Trigonal Y2ZnP2Br2 from first principles

This crystal was modelled from Y2CdP2Br2 (R3m; itself made from Y2CdS4 by substitution) by replacing Cd by Zn.

The geometry is from r2SCAN (VASP, 450 eV cutoff) under symmetry constraints. Single-point runs followed with the hybrid HSE06@PBE (GPAW). Values from PBE (GPAW) and the machine-learned potential PET-OMat-S follow a separate relaxation.

Computing times, on virtual CPUs of a shared server
Method | k-points | One run
r2SCAN (VASP) | 5×5×5 | not given
r2SCAN (GPAW) | 5×5×5 | 49 min on 8 CPUs
PBE (GPAW) | 5×5×5 | 5.8 min on 8 CPUs
TPSS (VASP) | 5×5×5 | not given
HSE06@PBE (GPAW) | 3×3×3 | 4.6 min on 6 CPUs
PET-OMat-S | n/a | under 1 s on 1 CPU
One run is the wall time to compute the 14-atom cell from scratch, at fixed geometry with those k-points, plus any analysis of its bands, orbitals and charges, which differs between methods.

The formation energy's elemental references include the Br2 molecule and orthorhombic P.

Band gap (eV): r2SCAN gives 0.48, HSE06@PBE gives 0.89, PBE gives 0.19
Formation energy (eV/atom): r2SCAN gives −1.364, PBE gives −1.179, PET-OMat-S gives −1.185
Volume per atom (Å³): r2SCAN gives 27.56, PBE gives 28.09, PET-OMat-S gives 28.08
Bulk modulus (GPa): PET-OMat-S gives 34
Harmonic-mean electron mass (m_e): r2SCAN gives 0.255

In r2SCAN the gap is indirect; the valence edge is mainly P p and Y d; the conduction edge is mainly Y d and Zn s.

At 0 K, PET-OMat-S finds no imaginary vibration at the zone centre.

The crystal is trigonal, R3m (No. 160, hexagonal axes), with a = 8.036 Å, c = 20.699 Å. Its sites are P 3a (0, 0, 0.8678), 9b (0.1704, 0.3407, 0.2120); Br 9b (0.3301, 0.1651, 0.0440), 3a (0, 0, 0.3823); Y 9b (0.0096, 0.5048, 0.1418), 3a (0, 0, 0.6170); Zn 3a (0, 0, 0.2142), 3a (0, 0, 0.9751). Y has 3 Br at 2.96 to 3.11 and 3 P at 2.68 to 2.71 Å.